Relaxed structures: Ni3Sn

One point defect at a time was put into Ni3Sn: Sn vacancy; Sn-on-Ni antisite. The perfect cell has 32 atoms. Its lattice was held, and the atoms relaxed.

A neutral Sn vacancy in Ni3Sn (Pm-3m), 32-atom cell, spin-polarized, relaxed in PBEsol (VASP):
{"group": "Pm-3m", "cell": {"a": 7.355}, "sites": [["Ni", "12i", 0, 0.243, 0.243], ["Ni", "12j", 0.2491, 0.2491, 0.5], ["Sn", "1b", 0.5, 0.5, 0.5], ["Sn", "3c", 0, 0.5, 0.5], ["Sn", "3d", 0, 0, 0.5]]}

A neutral Sn-on-Ni antisite in Ni3Sn (Pm-3m), 32-atom cell, relaxed in PBEsol (VASP):
{"group": "P4/mmm", "cell": {"a": 7.355, "c": 7.355}, "sites": [["Ni", "1b", 0, 0, 0.5], ["Ni", "1c", 0.5, 0.5, 0], ["Ni", "1d", 0.5, 0.5, 0.5], ["Ni", "2e", 0, 0.5, 0.5], ["Ni", "2f", 0, 0.5, 0], ["Ni", "8s", 0, 0.2554, 0.2455], ["Ni", "8t", 0.2494, 0.5, 0.2574], ["Sn", "1a", 0, 0, 0], ["Sn", "4j", 0.2668, 0.2668, 0], ["Sn", "4k", 0.247, 0.247, 0.5]]}
